Relaxed structures: AuIn

One point defect at a time was put into AuIn: In vacancy; Au-on-In antisite; Au vacancy. The perfect cell has 24 atoms. Its lattice was held, and the atoms relaxed.

AuIn (P21/m), relaxed in r2SCAN:
{"group": "P2_1/m", "cell": {"a": 3.696, "b": 4.254, "c": 5.666, "beta": 108.91}, "sites": [["Au", "2e", 0.0919, 0.25, 0.1823], ["In", "2e", 0.3526, 0.25, 0.7055]]}

A neutral In vacancy in AuIn (P21/m), 24-atom cell, relaxed in r2SCAN:
23
Lattice="0 8.5072 0 5.7574 -4.2536 5.1447 5.3238 4.2536 -5.568" pbc="T T T"
Au 5.359 5.317 -4.772
Au 5.365 9.571 -4.647
In 9.169 9.571 -1.976
In 9.08 5.317 -1.878
In 5.477 9.571 -1.81
In 1.781 9.571 -1.694
In 1.878 5.317 -1.6
Au 7.347 3.143 -1.193
Au 7.347 7.491 -1.193
Au 3.657 3.143 -1.053
Au 3.657 7.491 -1.053
Au 7.609 5.317 0.658
Au 7.386 1.063 0.783
Au 3.551 5.317 0.813
Au 3.789 1.063 0.917
In 5.599 3.316 1.24
In 5.599 7.318 1.24
In 9.385 -0.976 1.315
In 9.385 3.103 1.315
In 1.832 -0.974 1.605
In 1.832 3.101 1.605
Au 5.71 -1.016 4.045
Au 5.71 3.143 4.045

A neutral In vacancy in AuIn (P21/m), 24-atom cell, relaxed in PBEsol (doubtful: it relaxed to a cell whose proportions differ from the given one's by over 8%):
{"group": "Imm2", "cell": {"a": 8.549, "b": 10.855, "c": 10.595}, "sites": [["Au", "2a", 0, 0, 0.4599], ["Au", "2b", 0, 0.5, 0.9494], ["Au", "4c", 0.2452, 0, 0.2766], ["Au", "4d", 0, 0.1589, 0.9696], ["Au", "4d", 0, 0.3157, 0.4624], ["Au", "8e", 0.2468, 0.1669, 0.7912], ["In", "2a", 0, 0, 0.7254], ["In", "4c", 0.2333, 0.5, 0.5132], ["In", "4d", 0, 0.174, 0.2296], ["In", "4d", 0, 0.3319, 0.7246], ["In", "8e", 0.2392, 0.3398, 0.0302]]}

A neutral Au-on-In antisite in AuIn (P21/m), 24-atom cell, relaxed in r2SCAN:
24
Lattice="0 8.5072 0 5.7574 -4.2536 5.1447 5.3238 4.2536 -5.568" pbc="T T T"
Au 5.371 5.317 -4.605
Au 5.366 9.571 -4.616
In 9.139 5.317 -1.91
In 9.137 9.571 -1.947
In 5.474 9.571 -1.809
Au 5.473 5.317 -1.738
In 1.81 9.571 -1.667
In 1.812 5.317 -1.63
Au 7.318 3.181 -1.252
Au 7.318 7.453 -1.252
Au 3.673 3.18 -1.112
Au 3.673 7.454 -1.112
Au 7.426 1.063 0.717
Au 7.459 5.317 0.669
Au 3.712 5.317 0.812
Au 3.748 1.063 0.858
In 9.329 -1.035 1.247
In 9.329 3.162 1.247
In 5.606 -1.087 1.34
In 5.606 3.214 1.34
In 1.887 -1.037 1.531
In 1.887 3.164 1.531
Au 5.711 -1.071 4.14
Au 5.711 3.198 4.14

A neutral Au-on-In antisite in AuIn (P21/m), 24-atom cell, relaxed in PBEsol (doubtful: it relaxed to a cell whose proportions differ from the given one's by over 8%):
24
Lattice="0 8.5494 0 5.6316 -4.2747 5.0801 5.2151 4.2747 -5.5066" pbc="T T T"
Au 5.253 5.343 -4.564
Au 5.25 9.618 -4.588
In 8.939 5.343 -1.909
In 8.947 9.618 -1.926
In 5.361 9.618 -1.801
Au 5.364 5.343 -1.735
In 1.785 5.343 -1.628
In 1.777 9.618 -1.645
Au 7.158 3.205 -1.221
Au 7.158 7.482 -1.221
Au 3.616 3.205 -1.081
Au 3.616 7.482 -1.081
Au 7.274 5.343 0.64
Au 7.26 1.069 0.665
Au 3.661 1.069 0.806
Au 3.646 5.343 0.783
In 9.123 -1.047 1.225
In 9.123 3.184 1.225
In 5.484 -1.081 1.339
In 5.484 3.218 1.339
In 1.848 -1.048 1.511
In 1.848 3.185 1.511
Au 5.594 -1.073 4.119
Au 5.594 3.211 4.119

A neutral Au vacancy in AuIn (P21/m), 24-atom cell, relaxed in r2SCAN:
23
Lattice="0 8.5072 0 5.7574 -4.2536 5.1447 5.3238 4.2536 -5.568" pbc="T T T"
Au 5.368 9.571 -4.548
In 5.469 5.317 -1.974
In 9.178 5.317 -1.917
In 9.201 9.571 -1.893
In 5.478 9.571 -1.745
In 1.777 5.317 -1.636
In 1.755 9.571 -1.61
Au 7.327 3.217 -1.277
Au 7.327 7.417 -1.277
Au 3.667 3.217 -1.136
Au 3.667 7.417 -1.136
Au 7.446 1.063 0.685
Au 7.453 5.317 0.72
Au 3.722 1.063 0.83
Au 3.718 5.317 0.863
In 9.334 -1.02 1.18
In 9.334 3.147 1.18
In 5.607 -1.078 1.386
In 5.607 3.205 1.386
In 1.873 -1.02 1.464
In 1.873 3.146 1.464
Au 5.721 -1.101 4.263
Au 5.721 3.228 4.263

A neutral Au vacancy in AuIn (P21/m), 24-atom cell, relaxed in PBEsol (doubtful: it relaxed to a cell whose proportions differ from the given one's by over 8%):
{"group": "Imm2", "cell": {"a": 8.549, "b": 10.855, "c": 10.595}, "sites": [["Au", "2a", 0, 0, 0.4661], ["Au", "4c", 0.2431, 0.5, 0.7944], ["Au", "4d", 0, 0.1634, 0.9641], ["Au", "4d", 0, 0.329, 0.4653], ["Au", "8e", 0.248, 0.3342, 0.2844], ["In", "2a", 0, 0, 0.7287], ["In", "2b", 0, 0.5, 0.2148], ["In", "4c", 0.2444, 0.5, 0.5247], ["In", "4d", 0, 0.165, 0.2286], ["In", "4d", 0, 0.3349, 0.7295], ["In", "8e", 0.2419, 0.3371, 0.0188]]}
